Relaxed structures: Fe3C

Biaxial strain was applied to Fe3C in the (100) plane. Positive strain is tensile. The atoms and the rest of the lattice relaxed, so that the only stress is the imposed one.

Fe3C (Pnma), -1.5% biaxial strain in the (100) plane, spin-polarized, relaxed in PBEsol (Quantum ESPRESSO) (doubtful):
{"group": "Pnma", "cell": {"a": 5.013, "b": 6.561, "c": 4.326}, "sites": [["C", "4c", 0.1207, 0.75, 0.566], ["Fe", "4c", 0.0352, 0.25, 0.8427], ["Fe", "8d", 0.1778, 0.0663, 0.3346]]}

Fe3C (Pnma), -0.75% biaxial strain in the (100) plane, spin-polarized, relaxed in PBEsol (Quantum ESPRESSO) (doubtful):
{"group": "Pnma", "cell": {"a": 4.98, "b": 6.611, "c": 4.359}, "sites": [["C", "4c", 0.1208, 0.75, 0.5656], ["Fe", "4c", 0.0357, 0.25, 0.8406], ["Fe", "8d", 0.1783, 0.0672, 0.3338]]}

Fe3C (Pnma), +0.75% biaxial strain in the (100) plane, spin-polarized, relaxed in PBEsol (Quantum ESPRESSO) (doubtful):
{"group": "Pnma", "cell": {"a": 4.923, "b": 6.711, "c": 4.425}, "sites": [["C", "4c", 0.1212, 0.75, 0.5647], ["Fe", "4c", 0.0365, 0.25, 0.837], ["Fe", "8d", 0.179, 0.0687, 0.3323]]}

Fe3C (Pnma), +1.5% biaxial strain in the (100) plane, spin-polarized, relaxed in PBEsol (Quantum ESPRESSO) (doubtful):
{"group": "Pnma", "cell": {"a": 4.897, "b": 6.761, "c": 4.458}, "sites": [["C", "4c", 0.1214, 0.75, 0.5643], ["Fe", "4c", 0.0369, 0.25, 0.8354], ["Fe", "8d", 0.1794, 0.0695, 0.3317]]}

Fe3C (Pnma), +1.5% biaxial strain in the (100) plane, other dimensions held, spin-polarized, relaxed in PBEsol (Quantum ESPRESSO) (doubtful):
{"group": "Pnma", "cell": {"a": 4.95, "b": 6.761, "c": 4.458}, "sites": [["C", "4c", 0.122, 0.75, 0.5639], ["Fe", "4c", 0.0373, 0.25, 0.8354], ["Fe", "8d", 0.1781, 0.0694, 0.3314]]}
